Relaxed structures: Ag3Cu2NiSn2

In Ag3Cu2NiSn2, every Sn atom was replaced by Al, In, Sb or Pb. Each began in the structure of Ag3Cu2NiSn2, and the atoms and the lattice relaxed within its symmetry.

Ag3Cu2NiSn2 (Amm2), relaxed in PBE (CP2K):
{"group": "Amm2", "cell": {"a": 4.528, "b": 5.831, "c": 10.466}, "sites": [["Ag", "2b", 0.5, 0, 0.1614], ["Ag", "4d", 0, 0.2468, 0.0711], ["Cu", "4e", 0.5, 0.2246, 0.9183], ["Ni", "2a", 0, 0, 0.8378], ["Sn", "2a", 0, 0, 0.3354], ["Sn", "2b", 0.5, 0, 0.6866]]}

Ag3Cu2NiAl2 (Amm2), relaxed in PBE (CP2K):
{"group": "Amm2", "cell": {"a": 4.433, "b": 5.498, "c": 9.744}, "sites": [["Ag", "2b", 0.5, 0, 0.1754], ["Ag", "4d", 0, 0.2469, 0.5742], ["Al", "2a", 0, 0, 0.3359], ["Al", "2b", 0.5, 0, 0.687], ["Cu", "4e", 0.5, 0.2423, 0.9141], ["Ni", "2a", 0, 0, 0.8251]]}

Ag3Cu2NiIn2 (Amm2), relaxed in PBE (CP2K):
{"group": "Amm2", "cell": {"a": 4.597, "b": 5.738, "c": 10.14}, "sites": [["Ag", "2b", 0.5, 0, 0.1659], ["Ag", "4d", 0, 0.2479, 0.0736], ["Cu", "4e", 0.5, 0.2297, 0.9183], ["In", "2a", 0, 0, 0.3345], ["In", "2b", 0.5, 0, 0.6815], ["Ni", "2a", 0, 0, 0.8342]]}

Ag3Cu2NiSb2 (Amm2), unstable to distortion according to a learned potential, relaxed in PBE (CP2K) (doubtful: it relaxed to a cell whose proportions differ from the given one's by over 8%):
{"group": "Amm2", "cell": {"a": 4.375, "b": 5.784, "c": 11.324}, "sites": [["Ag", "2b", 0.5, 0, 0.1501], ["Ag", "4d", 0, 0.2484, 0.5634], ["Cu", "4e", 0.5, 0.2268, 0.9168], ["Ni", "2a", 0, 0, 0.8491], ["Sb", "2a", 0, 0, 0.3373], ["Sb", "2b", 0.5, 0, 0.7031]]}

Ag3Cu2NiPb2 (Amm2), unstable to distortion according to a learned potential, relaxed in PBE (CP2K):
{"group": "Amm2", "cell": {"a": 4.411, "b": 5.889, "c": 11.577}, "sites": [["Ag", "2b", 0.5, 0, 0.1416], ["Ag", "4d", 0, 0.2459, 0.5607], ["Cu", "4e", 0.5, 0.2165, 0.9236], ["Ni", "2a", 0, 0, 0.8622], ["Pb", "2a", 0, 0, 0.3266], ["Pb", "2b", 0.5, 0, 0.701]]}

Ag3Cu2NiPb2 (Amm2), held on the lattice of Ag3Cu2NiSn2, relaxed in PBEsol (VASP):
{"group": "Amm2", "cell": {"a": 4.445, "b": 5.656, "c": 10.103}, "sites": [["Ag", "2b", 0.5, 0, 0.156], ["Ag", "4d", 0, 0.2449, 0.0709], ["Cu", "4e", 0.5, 0.2259, 0.9217], ["Ni", "2a", 0, 0, 0.8413], ["Pb", "2a", 0, 0, 0.3327], ["Pb", "2b", 0.5, 0, 0.6848]]}

Ag3Cu2NiPb2 (Amm2), held on the lattice of Ag3Cu2NiSn2, relaxed in PBE (CP2K):
{"group": "Amm2", "cell": {"a": 4.527, "b": 5.831, "c": 10.469}, "sites": [["Ag", "2b", 0.5, 0, 0.1544], ["Ag", "4d", 0, 0.2449, 0.0692], ["Cu", "4e", 0.5, 0.2207, 0.9219], ["Ni", "2a", 0, 0, 0.8455], ["Pb", "2a", 0, 0, 0.3321], ["Pb", "2b", 0.5, 0, 0.6857]]}
